Relaxed structures from a DFT study of Rh on In's site in InAs (F-43m)

They can include metastable forms and reference structures, such as a clean host or a free molecule. Learned potentials proposed many of the starting structures, and made any amorphous part.

A periodic cell (As64In63Rh, charge +2), relaxed in r2SCAN+rVV10:
128
Lattice="-12.1647 0 12.1647 0 12.1647 12.1647 -12.1647 12.1647 0" pbc="T T T"
Rh 0 0.003 0.001
In -3.022 3.025 0.04
In -6.08 6.087 0.01
In -9.138 9.152 0.025
In -3.029 0.034 3.029
In -0.038 3.024 3.022
In -9.12 6.092 3.046
In -12.142 9.152 3.026
In -9.144 12.14 3.019
In -6.094 3.061 3.05
In -3.052 6.1 3.054
In -6.076 9.126 3.052
As -4.562 4.567 4.564
As -7.603 7.611 4.562
As -10.65 10.656 4.572
As -13.684 13.684 4.575
In -6.082 0.015 6.082
In -9.116 3.06 6.072
In -3.048 3.059 6.094
In -12.158 6.086 6.085
In -6.082 6.091 6.083
In -0.008 6.086 6.08
In -15.202 9.131 6.091
In -9.115 9.126 6.088
In -3.05 9.126 6.078
In -12.164 12.169 6.105
In -9.128 15.206 6.086
As -7.602 4.566 7.603
As -10.649 7.613 7.603
As -4.561 7.611 7.604
As -13.686 10.646 7.609
As -7.606 10.659 7.606
As -16.721 13.684 7.607
As -10.642 13.693 7.609
As -13.678 16.732 7.61
In -9.134 0.035 9.134
In -12.127 3.026 9.142
In -6.07 3.059 9.116
In -15.199 6.085 9.131
In -9.112 6.1 9.112
In -3.044 6.091 9.12
In -18.237 9.13 9.127
In -12.164 9.132 9.131
In -6.088 9.126 9.114
In -0.024 9.153 9.139
In -3.019 12.14 9.146
In -15.197 12.169 9.131
In -9.13 12.17 9.131
In -12.163 15.206 9.132
In -6.086 15.206 9.13
In -9.126 18.246 9.127
As -10.644 4.58 10.645
As -13.685 7.609 10.643
As -7.603 7.613 10.649
As -16.718 10.646 10.642
As -10.645 10.649 10.646
As -19.753 13.684 10.645
As -13.682 13.688 10.647
As -7.609 13.693 10.644
As -10.642 16.73 10.643
As -4.574 10.656 10.65
As -16.718 16.733 10.651
As -13.678 19.774 10.652
In -9.141 3.026 12.126
In -3.027 9.152 12.141
In -12.164 6.104 12.165
In -6.084 6.086 12.156
In -15.198 9.133 12.165
In -9.13 9.132 12.165
In -18.223 12.17 12.164
In -12.164 12.168 12.165
In -6.105 12.17 12.166
In -15.197 15.207 12.166
In -9.131 15.207 12.165
In -12.164 18.239 12.165
As -22.952 13.545 13.538
As -13.547 22.957 13.548
As -13.683 4.581 13.685
As -16.724 7.614 13.681
As -10.642 7.61 13.686
As -13.682 10.649 13.683
As -7.609 10.646 13.687
As -19.754 10.656 13.679
As -16.719 13.693 13.686
As -10.646 13.688 13.683
As -4.576 13.685 13.686
As -19.788 16.707 13.683
As -13.685 16.73 13.687
As -7.61 16.733 13.679
As -16.711 19.79 13.689
As -10.651 19.774 13.678
In -9.13 6.084 15.198
In -12.164 9.133 15.199
In -6.091 9.13 15.201
In -15.198 12.171 15.199
In -9.13 12.17 15.199
In -18.243 15.206 15.2
In -12.165 15.207 15.199
In -15.203 18.247 15.203
As -13.679 7.614 16.726
As -10.642 10.646 16.721
As -16.722 10.66 16.724
As -19.787 13.693 16.706
As -13.686 13.694 16.721
As -7.607 13.684 16.723
As -22.81 16.706 16.704
As -16.728 16.73 16.728
As -10.651 16.733 16.72
As -19.768 19.764 16.724
As -13.689 19.789 16.711
As -16.71 22.807 16.709
In -9.127 9.13 18.238
In -18.246 12.167 18.248
In -12.164 12.171 18.224
In -15.201 15.207 18.244
In -18.247 18.249 18.247
As -13.678 10.657 19.757
As -16.705 13.693 19.789
As -10.644 13.685 19.755
As -19.765 16.729 19.766
As -13.684 16.708 19.79
As -22.804 19.789 19.783
As -16.724 19.764 19.767
As -19.782 22.806 19.782
As -16.704 16.707 22.812
As -19.782 19.789 22.805
As -22.946 22.961 22.948
As -13.538 13.546 22.954

A periodic cell (As64In63Rh, charge +1, atomic moments summing to 0.7 μB), relaxed in r2SCAN+rVV10:
128
Lattice="-12.1647 0 12.1647 0 12.1647 12.1647 -12.1647 12.1647 0" pbc="T T T"
Rh -0.007 0.014 0.005
In -6.086 6.089 0.005
In -3.016 0.024 3.018
In -6.089 3.051 3.043
In -9.126 6.095 3.04
In -3.036 6.066 3.038
In -6.073 9.113 3.044
In -12.152 9.173 3.017
In -9.14 12.166 3.027
In -12.166 15.168 3.02
As -4.561 4.559 4.561
As -7.602 7.603 4.564
As -10.639 10.655 4.576
As -13.682 13.685 4.572
In -6.082 0.015 6.083
In -9.121 3.052 6.075
In -3.043 3.052 6.091
In -12.161 6.089 6.08
In -6.083 6.078 6.083
In -0.003 6.089 6.087
In -15.205 9.136 6.084
In -9.121 9.113 6.093
In -3.044 9.112 6.073
In -12.163 12.169 6.1
In -6.082 12.161 6.084
As -7.604 4.559 7.605
As -10.647 7.596 7.615
As -4.564 7.603 7.602
As -13.685 10.644 7.611
As -7.606 10.648 7.608
As -16.723 13.688 7.607
As -10.642 13.697 7.61
As -13.684 16.734 7.609
In -9.148 0.027 9.147
In -6.075 3.051 9.123
In -15.204 6.084 9.126
In -9.128 6.066 9.129
In -3.041 6.094 9.125
In -18.248 9.136 9.126
In -12.165 9.124 9.132
In -6.092 9.113 9.122
In -15.201 12.171 9.129
In -9.129 12.17 9.13
In -3.025 12.164 9.139
In -12.164 15.216 9.132
In -6.089 15.218 9.128
As -13.683 7.597 10.647
As -7.613 7.597 10.648
As -16.72 10.644 10.645
As -10.645 10.645 10.648
As -4.574 10.654 10.639
As -19.758 13.686 10.648
As -13.683 13.693 10.646
As -7.607 13.696 10.644
As -16.722 16.734 10.646
As -10.644 16.743 10.645
As -13.683 19.787 10.647
As -10.653 4.542 10.654
In -12.163 6.078 12.167
In -6.079 6.089 12.161
In -15.198 9.124 12.165
In -9.129 9.123 12.167
In -21.32 9.178 12.182
In -3.015 9.173 12.15
In -18.231 12.169 12.167
In -12.164 12.17 12.165
In -6.098 12.167 12.165
In -21.308 15.171 12.162
In -15.199 15.216 12.166
In -9.131 15.215 12.165
In -3.015 15.167 12.17
In -12.166 18.262 12.165
As -13.549 22.956 13.55
As -22.931 13.544 13.556
As -13.674 4.541 13.678
As -16.715 7.597 13.683
As -10.644 7.597 13.685
As -13.682 10.645 13.684
As -7.609 10.643 13.687
As -19.755 10.656 13.692
As -16.721 13.697 13.687
As -10.645 13.691 13.685
As -4.57 13.684 13.683
As -19.78 16.717 13.682
As -13.685 16.743 13.685
As -7.608 16.734 13.684
As -16.711 19.801 13.677
As -10.649 19.787 13.683
In -9.123 6.083 15.205
In -12.162 9.123 15.2
In -6.081 9.135 15.205
In -15.2 12.17 15.201
In -9.127 12.17 15.202
In -18.239 15.22 15.204
In -12.166 15.215 15.199
In -15.2 18.272 15.199
As -13.681 7.597 16.717
As -16.722 10.649 16.723
As -10.642 10.643 16.72
As -19.776 13.698 16.718
As -13.686 13.696 16.721
As -7.606 13.687 16.723
As -22.811 16.716 16.713
As -16.722 16.75 16.722
As -10.646 16.734 16.722
As -19.769 19.776 16.724
As -13.678 19.8 16.712
As -16.711 22.82 16.712
In -9.123 9.135 18.247
In -12.165 12.167 18.231
In -15.203 15.219 18.239
In -18.246 18.263 18.247
In -21.289 15.22 18.257
As -13.69 10.654 19.755
As -16.715 13.699 19.778
As -10.647 13.686 19.757
As -13.682 16.716 19.782
As -19.77 16.75 19.773
As -22.816 19.803 19.785
As -16.724 19.776 19.771
As -19.783 22.821 19.784
In -12.18 9.175 21.317
In -12.16 15.171 21.309
In -21.294 18.273 21.297
As -16.709 16.714 22.815
As -19.786 19.805 22.82
As -13.555 13.543 22.929
As -22.951 22.971 22.948

A periodic cell (As27In26Rh, charge +2), relaxed in HSE06:
54
Lattice="9.1235 0 -9.1235 0 9.1235 -9.1235 9.1235 9.1235 0" pbc="T T T"
As 10.455 10.476 -16.921
As 16.813 16.851 -16.833
As 13.666 13.657 -16.739
As 10.633 7.609 -13.681
As 7.597 10.627 -13.665
As 13.675 10.643 -13.695
As 10.63 13.657 -13.702
As 16.717 13.661 -13.689
As 13.674 16.688 -13.695
In 12.147 12.149 -12.168
In 15.21 15.192 -12.159
In 9.119 9.114 -12.147
As 10.632 4.574 -10.652
As 7.596 7.59 -10.652
As 4.583 10.626 -10.651
As 13.681 13.66 -10.652
As 13.662 7.609 -10.649
As 10.633 10.641 -10.649
As 7.606 13.682 -10.642
As 10.54 16.852 -10.551
As 16.889 10.491 -10.474
In 6.082 3.026 -9.066
In 3.034 6.093 -9.09
In 9.116 6.092 -9.13
In 6.101 9.114 -9.128
In 12.131 9.114 -9.132
In 9.115 12.149 -9.132
Rh 9.107 18.16 -9.138
As 7.596 4.574 -7.612
As 4.569 7.609 -7.614
As 10.634 7.591 -7.61
As 7.597 10.641 -7.613
As 13.647 10.629 -7.612
As 10.623 13.68 -7.621
In 6.057 0.055 -6.072
In 9.055 3.016 -6.105
In 3.031 3.064 -6.09
In 0.027 6.094 -6.089
In 6.062 6.081 -6.072
In 12.141 6.062 -6.104
In 3.012 9.098 -6.112
In 9.112 9.114 -6.113
In 6.079 12.149 -6.098
As 4.554 4.553 -4.569
As 7.597 7.61 -4.579
As 10.632 10.629 -4.597
In 3.049 0.055 -3.065
In 3.049 6.081 -3.062
In 0.05 3.023 -3.038
In 6.079 3.063 -3.046
In 9.084 6.093 -3.048
In 6.094 9.101 -3.026
In 3.02 3.018 -0.073
In 6.073 6.092 -0.044

A periodic cell (As27In26Rh, charge +1, net moment 1 μB), relaxed in HSE06:
54
Lattice="9.1235 0 -9.1235 0 9.1235 -9.1235 9.1235 9.1235 0" pbc="T T T"
As 16.836 16.868 -16.868
As 10.533 10.446 -16.831
As 13.679 13.676 -16.746
In 9.14 6.127 -15.227
In 9.114 12.116 -15.228
As 10.646 7.604 -13.675
As 7.603 10.633 -13.669
As 13.676 10.661 -13.692
As 10.628 13.677 -13.689
As 16.728 13.676 -13.696
As 13.676 16.712 -13.694
In 9.119 9.109 -12.151
In 12.149 12.164 -12.164
In 15.203 15.191 -12.165
As 13.654 7.599 -10.663
As 10.629 4.528 -10.641
As 7.599 7.58 -10.648
As 16.812 10.434 -10.56
As 4.575 10.63 -10.643
As 10.631 10.644 -10.648
As 7.599 13.692 -10.649
As 13.674 13.676 -10.638
As 10.501 16.867 -10.535
In 3.014 6.127 -9.1
In 9.116 6.064 -9.13
In 6.095 9.109 -9.127
In 12.135 9.108 -9.137
In 3.013 12.114 -9.137
In 15.219 12.117 -9.109
In 9.112 12.165 -9.133
As 7.607 4.528 -7.615
As 4.571 7.604 -7.599
As 10.632 7.581 -7.614
As 7.597 10.644 -7.615
As 13.65 10.63 -7.618
As 10.625 13.692 -7.617
In 6.081 0.05 -6.094
In 6.077 6.057 -6.093
In 12.152 6.065 -6.097
In 3.041 9.119 -6.08
In 9.109 9.108 -6.111
In 6.08 12.164 -6.098
In 12.153 12.185 -6.093
As 4.553 4.551 -4.569
As 7.583 7.598 -4.591
As 10.628 10.631 -4.597
In 6.059 9.107 -3.066
In 3.026 0.05 -3.043
In 6.077 3.057 -3.044
In 3.028 6.057 -3.046
In 9.094 6.117 -3.04
In 9.132 12.117 -3.03
In 6.086 6.119 -0.035
Rh 9.11 9.122 -0.013

A periodic cell (As27In26Rh), relaxed in HSE06:
54
Lattice="9.1235 0 -9.1235 0 9.1235 -9.1235 9.1235 9.1235 0" pbc="T T T"
As 16.918 16.943 -16.921
As 10.63 10.394 -16.724
As 13.699 13.711 -16.749
In 9.133 6.177 -15.249
In 9.177 12.093 -15.215
In 15.217 12.2 -15.216
In 12.175 15.205 -15.199
As 10.666 7.591 -13.651
As 7.617 10.641 -13.661
As 13.684 10.704 -13.686
As 10.63 13.712 -13.668
As 16.748 13.71 -13.696
As 13.686 16.756 -13.683
In 15.2 15.205 -12.166
In 9.133 9.111 -12.143
In 6.092 12.18 -12.15
In 12.159 12.2 -12.149
As 13.652 7.585 -10.667
As 16.73 10.365 -10.653
As 10.623 4.473 -10.623
As 7.611 7.578 -10.634
As 4.58 10.638 -10.626
As 10.642 10.657 -10.639
As 7.607 13.716 -10.643
As 13.677 13.708 -10.613
As 10.444 16.942 -10.457
In 15.237 12.079 -9.161
Rh 9.118 0.2 -9.129
In 9.124 6.037 -9.121
In 2.99 6.177 -9.106
In 15.255 6.173 -9.131
In 6.101 9.11 -9.113
In 12.148 9.108 -9.133
In 3.018 12.087 -9.07
In 9.123 12.188 -9.124
As 7.626 4.473 -7.619
As 4.591 7.593 -7.579
As 10.637 7.576 -7.611
As 13.665 10.634 -7.615
As 7.606 10.656 -7.606
As 10.638 13.712 -7.603
In 6.13 0.046 -6.121
In 3.036 3.058 -6.09
In 6.106 6.019 -6.111
In 9.114 9.108 -6.102
In 3.106 9.112 -6.012
As 4.562 4.545 -4.56
As 7.581 7.583 -4.598
As 10.632 10.636 -4.586
In 6.004 9.093 -3.124
In 2.998 0.045 -2.996
In 3.013 6.019 -3.014
In 9.122 6.172 -2.999
In 9.083 12.085 -3.021

A periodic cell (As27In26Rh, charge -1, net moment 1 μB), relaxed in HSE06:
54
Lattice="9.1235 0 -9.1235 0 9.1235 -9.1235 9.1235 9.1235 0" pbc="T T T"
In 12.132 12.132 -18.165
In 15.268 15.26 -18.233
As 16.943 16.849 -16.918
As 10.58 10.493 -16.766
As 13.702 13.72 -16.73
In 6.185 9.137 -15.278
In 9.129 6.136 -15.238
In 12.169 9.174 -15.188
In 9.204 12.142 -15.219
In 15.203 12.194 -15.193
In 12.192 15.228 -15.185
As 10.667 7.602 -13.674
As 7.634 10.653 -13.684
As 13.691 10.668 -13.677
As 10.655 13.721 -13.666
As 16.735 13.719 -13.686
As 13.693 16.797 -13.677
In 6.072 6.105 -12.168
In 9.141 9.121 -12.156
In 15.212 9.167 -12.17
In 6.08 12.152 -12.157
In 12.184 12.195 -12.158
In 12.161 6.072 -12.137
In 18.191 12.136 -12.126
In 9.133 15.25 -12.122
As 13.703 7.602 -10.652
As 10.644 4.523 -10.629
As 7.612 7.602 -10.63
As 16.807 10.47 -10.585
As 4.547 10.648 -10.614
As 10.661 10.653 -10.639
As 7.601 13.678 -10.647
As 13.687 13.719 -10.618
As 10.428 16.847 -10.452
In 15.263 12.126 -9.177
Rh 9.136 0.101 -9.114
In 2.988 6.143 -9.118
In 9.133 6.063 -9.114
In 6.079 9.12 -9.106
In 12.185 9.119 -9.124
In 9.131 12.175 -9.116
As 7.621 4.525 -7.599
As 4.557 7.604 -7.581
As 10.65 7.602 -7.6
As 13.712 10.648 -7.615
As 7.601 10.653 -7.592
As 10.658 13.679 -7.584
In 3.06 3.032 -6.07
In 6.099 6.072 -6.094
In 9.121 9.12 -6.073
As 4.57 4.559 -4.553
As 7.594 7.598 -4.558
As 10.63 10.652 -4.548
In 2.955 0.014 -2.95

A periodic cell (As27In26Rh, charge -2, net moment 2 μB), relaxed in HSE06:
54
Lattice="9.1235 0 -9.1235 0 9.1235 -9.1235 9.1235 9.1235 0" pbc="T T T"
In 12.132 12.097 -18.174
In 15.265 15.281 -18.186
As 16.875 16.9 -16.882
As 10.583 10.493 -16.782
As 13.692 13.692 -16.747
In 18.186 15.284 -15.265
In 15.257 18.206 -15.255
In 12.159 9.165 -15.209
In 9.195 12.098 -15.234
In 15.195 12.185 -15.193
In 12.176 15.185 -15.196
As 10.647 7.592 -13.693
As 7.599 10.642 -13.691
As 13.684 10.645 -13.686
As 10.627 13.691 -13.68
As 16.749 13.691 -13.688
As 13.687 16.734 -13.684
In 9.126 9.118 -12.173
In 15.209 9.161 -12.161
In 12.177 12.184 -12.175
In 15.198 15.185 -12.17
In 12.145 6.072 -12.144
In 18.183 12.094 -12.126
In 6.095 12.174 -12.15
In 9.187 15.279 -12.109
In 12.115 18.206 -12.114
As 10.642 4.502 -10.64
As 7.606 7.584 -10.639
As 13.692 7.591 -10.648
As 16.789 10.477 -10.584
As 4.554 10.642 -10.646
As 10.644 10.65 -10.644
As 7.604 13.722 -10.645
As 13.681 13.69 -10.619
As 10.488 16.898 -10.498
In 15.246 12.092 -9.185
In 12.103 15.283 -9.181
Rh 9.128 0.125 -9.122
In 9.124 6.036 -9.121
In 6.073 9.118 -9.119
In 12.174 9.118 -9.125
In 9.122 12.194 -9.124
As 7.606 4.502 -7.603
As 4.552 7.592 -7.599
As 10.641 7.584 -7.605
As 13.69 10.642 -7.598
As 7.601 10.65 -7.602
As 10.641 13.721 -7.603
In 6.101 6.072 -6.1
In 9.12 9.118 -6.072
In 12.155 12.177 -6.091
As 4.562 4.564 -4.56
As 7.599 7.591 -4.554
As 10.647 10.643 -4.556

A periodic cell (As27In26Rh, charge -4), relaxed in HSE06:
54
Lattice="9.1235 0 -9.1235 0 9.1235 -9.1235 9.1235 9.1235 0" pbc="T T T"
In 12.073 12.055 -18.134
In 15.264 15.296 -18.123
As 10.409 10.399 -16.964
As 13.668 13.657 -16.766
As 16.801 16.939 -16.803
In 12.074 9.254 -15.301
In 9.233 12.053 -15.302
In 18.126 15.294 -15.267
In 15.17 12.189 -15.165
In 12.155 15.133 -15.213
In 15.194 18.193 -15.197
As 10.637 7.618 -13.727
As 13.682 10.599 -13.688
As 7.584 10.671 -13.699
As 10.598 13.658 -13.705
As 16.769 13.658 -13.665
As 13.688 16.644 -13.686
In 9.119 9.133 -12.194
In 12.198 12.189 -12.208
In 15.219 15.137 -12.157
In 12.184 18.19 -12.172
In 12.142 6.128 -12.14
In 15.293 9.259 -12.068
In 18.141 12.051 -12.069
In 6.113 12.219 -12.134
In 9.245 15.298 -12.102
As 10.654 4.512 -10.653
As 4.553 10.671 -10.658
As 10.645 10.662 -10.65
As 7.606 7.59 -10.642
As 13.722 7.62 -10.635
As 13.704 13.657 -10.612
As 7.618 13.779 -10.627
As 10.575 16.934 -10.57
As 16.957 10.403 -10.406
In 15.293 12.055 -9.228
In 12.111 15.289 -9.245
In 9.122 6.022 -9.121
In 6.061 9.134 -9.125
In 12.187 9.134 -9.117
In 9.126 12.216 -9.121
Rh 9.126 18.076 -9.126
As 7.588 4.513 -7.591
As 4.524 7.617 -7.611
As 10.64 7.588 -7.603
As 7.602 10.662 -7.595
As 13.692 10.672 -7.583
As 10.632 13.778 -7.616
In 3.013 3.096 -6.104
In 6.106 6.129 -6.098
In 9.13 9.133 -6.05
As 4.562 4.604 -4.558
As 7.608 7.622 -4.516
As 10.665 10.668 -4.544

A periodic cell (As27In26Rh, charge -3, net moment 1 μB), relaxed in HSE06:
54
Lattice="9.1235 0 -9.1235 0 9.1235 -9.1235 9.1235 9.1235 0" pbc="T T T"
In 12.097 12.111 -18.152
In 15.269 15.251 -18.161
As 10.485 10.491 -16.878
As 16.9 16.85 -16.888
As 13.677 13.681 -16.738
In 12.094 9.217 -15.272
In 9.215 12.113 -15.269
In 18.169 15.245 -15.261
In 15.285 18.184 -15.279
In 15.173 12.172 -15.176
In 12.181 15.188 -15.191
As 10.639 7.598 -13.723
As 13.682 10.601 -13.687
As 7.603 10.654 -13.715
As 10.634 13.682 -13.694
As 16.73 13.683 -13.679
As 13.684 16.756 -13.686
In 9.126 9.124 -12.193
In 6.087 12.163 -12.156
In 12.193 12.172 -12.198
In 15.19 15.193 -12.179
In 12.155 6.116 -12.146
In 15.273 9.219 -12.098
In 18.159 12.119 -12.105
In 9.207 15.248 -12.104
In 12.089 18.183 -12.088
As 10.651 10.646 -10.651
As 10.65 4.535 -10.649
As 7.599 7.601 -10.646
As 13.728 7.602 -10.635
As 4.529 10.652 -10.642
As 7.6 13.707 -10.646
As 13.691 13.683 -10.639
As 16.877 10.504 -10.499
As 10.477 16.849 -10.476
In 15.269 12.117 -9.212
In 12.107 15.246 -9.201
Rh 9.119 0.008 -9.129
In 9.124 6.054 -9.122
In 6.053 9.125 -9.119
In 12.193 9.125 -9.123
In 9.125 12.187 -9.121
As 7.596 4.537 -7.596
As 4.521 7.6 -7.606
As 10.646 7.6 -7.599
As 7.596 10.646 -7.595
As 13.719 10.652 -7.603
As 10.652 13.703 -7.595
In 3.044 3.039 -6.082
In 6.097 6.116 -6.091
In 9.123 9.126 -6.051
As 4.563 4.579 -4.557
As 7.61 7.601 -4.519
As 10.646 10.654 -4.529

A periodic cell (As27In26Rh, net moment 2 μB), relaxed in HSE06:
54
Lattice="9.1235 0 -9.1235 0 9.1235 -9.1235 9.1235 9.1235 0" pbc="T T T"
As 10.506 10.521 -16.856
As 16.875 16.782 -16.862
As 13.68 13.69 -16.73
In 12.123 9.169 -15.243
In 15.195 12.17 -15.199
As 10.655 7.609 -13.691
As 7.622 10.644 -13.689
As 13.682 10.639 -13.687
As 10.644 13.69 -13.688
As 16.721 13.693 -13.684
As 13.683 16.764 -13.686
In 6.075 6.097 -12.167
In 9.133 9.118 -12.163
In 12.173 12.17 -12.172
In 9.107 3.036 -12.134
In 15.243 9.17 -12.13
As 13.699 7.611 -10.652
As 10.646 4.566 -10.647
As 7.603 7.604 -10.642
As 4.553 10.642 -10.625
As 10.652 10.645 -10.649
As 7.6 13.664 -10.648
As 13.685 13.692 -10.642
As 16.855 10.534 -10.524
As 10.499 16.785 -10.501
In 6.119 3.032 -9.136
In 12.124 3.026 -9.106
In 3.021 6.097 -9.101
In 9.125 6.081 -9.122
In 6.082 9.118 -9.114
In 12.168 9.117 -9.13
In 9.126 12.156 -9.121
Rh 9.114 18.211 -9.129
As 7.601 4.567 -7.599
As 4.552 7.611 -7.591
As 10.643 7.604 -7.603
As 7.596 10.645 -7.596
As 13.695 10.641 -7.62
As 10.65 13.661 -7.594
In 6.143 0.024 -6.135
In 3.054 3.03 -6.072
In 9.143 3.029 -6.117
In 0.018 6.092 -6.093
In 6.079 6.093 -6.074
In 12.171 6.094 -6.077
In 9.116 9.118 -6.08
As 4.564 4.557 -4.559
As 7.595 7.609 -4.551
As 10.627 10.645 -4.555
In 2.983 0.026 -2.983
In 6.077 3.031 -3.045
In 3.051 6.093 -3.042
In 9.113 6.093 -3.024
In 6.105 6.096 -0.011

A periodic cell (As27In26Rh, charge +2), relaxed in DD-RSH-CAM:
54
Lattice="9.1235 0 -9.1235 0 9.1235 -9.1235 9.1235 9.1235 0" pbc="T T T"
As 10.443 10.467 -16.933
As 16.814 16.858 -16.834
As 13.666 13.656 -16.742
As 10.635 7.61 -13.684
As 7.598 10.627 -13.665
As 13.675 10.639 -13.695
As 10.627 13.656 -13.703
As 16.719 13.66 -13.689
As 13.673 16.687 -13.696
In 12.148 12.149 -12.169
In 15.21 15.191 -12.159
In 9.12 9.113 -12.147
As 10.632 4.572 -10.652
As 7.596 7.589 -10.652
As 13.665 7.611 -10.65
As 4.582 10.627 -10.649
As 10.634 10.642 -10.65
As 7.607 13.685 -10.641
As 13.681 13.659 -10.649
As 16.9 10.483 -10.463
As 10.539 16.859 -10.549
In 6.088 3.021 -9.07
In 3.031 6.097 -9.094
In 9.116 6.091 -9.13
In 6.101 9.113 -9.127
In 12.132 9.113 -9.133
In 9.115 12.15 -9.132
Rh 9.106 18.151 -9.138
As 7.597 4.573 -7.611
As 4.566 7.61 -7.612
As 10.634 7.59 -7.61
As 7.597 10.642 -7.613
As 13.647 10.629 -7.614
As 10.623 13.682 -7.622
In 6.058 0.054 -6.073
In 9.06 3.01 -6.111
In 3.029 3.064 -6.091
In 0.023 6.098 -6.092
In 6.063 6.082 -6.072
In 12.141 6.06 -6.104
In 3.005 9.107 -6.12
In 9.112 9.113 -6.112
In 6.078 12.149 -6.097
As 4.554 4.553 -4.569
As 7.596 7.611 -4.576
As 10.631 10.63 -4.596
In 3.049 0.054 -3.064
In 3.048 6.082 -3.062
In 0.045 3.019 -3.033
In 6.08 3.063 -3.044
In 9.089 6.098 -3.045
In 6.101 9.109 -3.02
In 3.014 3.012 -0.068
In 6.076 6.096 -0.04

A periodic cell (As27In26Rh, charge +1, net moment 1 μB), relaxed in DD-RSH-CAM:
54
Lattice="9.1235 0 -9.1235 0 9.1235 -9.1235 9.1235 9.1235 0" pbc="T T T"
As 16.834 16.866 -16.864
As 10.517 10.445 -16.847
As 13.677 13.671 -16.744
In 9.133 6.128 -15.224
In 12.158 9.13 -15.21
In 9.114 12.116 -15.227
As 10.646 7.605 -13.677
As 7.6 10.631 -13.669
As 13.675 10.663 -13.694
As 10.631 13.673 -13.691
As 16.724 13.673 -13.695
As 13.676 16.703 -13.694
In 9.119 9.11 -12.15
In 12.149 12.163 -12.162
In 15.204 15.19 -12.163
As 13.657 7.602 -10.663
As 10.63 4.528 -10.643
As 7.6 7.58 -10.647
As 4.575 10.628 -10.646
As 10.63 10.642 -10.647
As 7.601 13.696 -10.648
As 13.675 13.673 -10.641
As 16.824 10.436 -10.548
As 10.504 16.866 -10.536
In 15.209 6.121 -9.151
In 3.017 6.129 -9.107
In 9.117 6.065 -9.13
In 6.096 9.109 -9.127
In 12.135 9.109 -9.135
In 3.014 12.114 -9.136
In 15.219 12.119 -9.112
In 9.111 12.165 -9.133
As 7.605 4.529 -7.614
As 4.57 7.606 -7.599
As 10.632 7.58 -7.614
As 7.598 10.641 -7.615
As 13.65 10.63 -7.616
As 10.623 13.696 -7.621
In 6.08 0.042 -6.093
In 3.027 3.067 -6.095
In 6.076 6.061 -6.091
In 12.152 6.063 -6.097
In 9.111 9.108 -6.111
In 6.082 12.163 -6.098
As 4.553 4.551 -4.569
As 7.583 7.601 -4.588
As 10.63 10.63 -4.596
In 6.063 9.118 -3.061
In 3.028 0.04 -3.045
In 6.079 3.061 -3.042
In 3.031 6.061 -3.046
In 9.102 6.12 -3.042
In 9.13 12.119 -3.03
Rh 9.108 9.109 -0.014

A periodic cell (As27In26Rh), relaxed in DD-RSH-CAM:
54
Lattice="9.1235 0 -9.1235 0 9.1235 -9.1235 9.1235 9.1235 0" pbc="T T T"
In 12.138 12.082 -18.188
As 16.925 16.953 -16.928
As 13.7 13.713 -16.753
As 10.632 10.383 -16.722
In 9.129 6.181 -15.253
In 9.183 12.088 -15.218
In 15.219 12.203 -15.218
In 12.175 15.204 -15.198
As 10.666 7.589 -13.651
As 7.617 10.642 -13.662
As 13.684 10.711 -13.686
As 10.626 13.714 -13.667
As 16.752 13.711 -13.696
As 13.686 16.759 -13.683
In 15.199 15.204 -12.167
In 9.132 9.11 -12.145
In 6.092 12.18 -12.149
In 12.157 12.203 -12.147
As 13.651 7.583 -10.667
As 16.726 10.355 -10.657
As 10.622 4.468 -10.621
As 7.611 7.577 -10.634
As 4.578 10.639 -10.626
As 10.641 10.657 -10.639
As 7.608 13.718 -10.643
As 13.676 13.71 -10.609
As 10.437 16.951 -10.449
In 15.241 12.074 -9.167
Rh 9.117 0.21 -9.13
In 9.124 6.036 -9.121
In 2.985 6.182 -9.11
In 15.26 6.178 -9.128
In 6.1 9.11 -9.113
In 12.148 9.108 -9.133
In 9.123 12.189 -9.124
As 7.627 4.468 -7.62
As 4.591 7.591 -7.579
As 10.637 7.576 -7.611
As 13.666 10.635 -7.616
As 7.606 10.656 -7.607
As 10.638 13.714 -7.603
In 6.133 0.043 -6.125
In 3.036 3.058 -6.09
In 6.108 6.016 -6.113
In 9.115 9.108 -6.101
In 3.11 9.111 -6.008
As 4.563 4.546 -4.56
As 7.581 7.581 -4.599
As 10.632 10.637 -4.584
In 6 9.091 -3.129
In 2.994 0.042 -2.992
In 3.011 6.016 -3.012
In 9.125 6.176 -2.994
In 9.077 12.08 -3.017

A periodic cell (As27In26Rh, charge -1, net moment 1 μB), relaxed in DD-RSH-CAM:
54
Lattice="9.1235 0 -9.1235 0 9.1235 -9.1235 9.1235 9.1235 0" pbc="T T T"
In 12.131 12.131 -18.162
In 15.27 15.261 -18.231
As 16.945 16.846 -16.92
As 10.582 10.495 -16.764
As 13.703 13.722 -16.731
In 6.189 9.133 -15.283
In 9.127 6.136 -15.24
In 12.17 9.175 -15.188
In 9.207 12.143 -15.219
In 15.204 12.195 -15.194
In 12.193 15.23 -15.184
As 10.667 7.601 -13.675
As 7.633 10.654 -13.686
As 13.69 10.67 -13.677
As 10.655 13.723 -13.666
As 16.736 13.721 -13.687
As 13.693 16.802 -13.677
In 6.071 6.106 -12.168
In 9.141 9.121 -12.158
In 15.212 9.169 -12.17
In 6.08 12.15 -12.157
In 12.184 12.197 -12.156
In 12.161 6.071 -12.136
In 18.186 12.135 -12.125
In 9.134 15.25 -12.121
As 13.704 7.602 -10.653
As 10.644 4.52 -10.63
As 7.612 7.602 -10.63
As 16.807 10.47 -10.586
As 4.545 10.648 -10.614
As 10.661 10.653 -10.639
As 7.6 13.678 -10.648
As 13.686 13.721 -10.617
As 10.426 16.844 -10.45
In 15.264 12.125 -9.182
Rh 9.137 0.102 -9.114
In 2.986 6.144 -9.12
In 9.133 6.061 -9.115
In 6.078 9.12 -9.106
In 12.186 9.119 -9.124
In 9.131 12.175 -9.116
As 7.62 4.522 -7.599
As 4.555 7.604 -7.58
As 10.65 7.603 -7.6
As 13.715 10.648 -7.615
As 7.601 10.653 -7.592
As 10.659 13.678 -7.583
In 3.061 3.031 -6.069
In 6.1 6.071 -6.095
In 9.121 9.12 -6.072
As 4.57 4.56 -4.553
As 7.593 7.598 -4.557
As 10.629 10.653 -4.546
In 2.95 0.009 -2.946
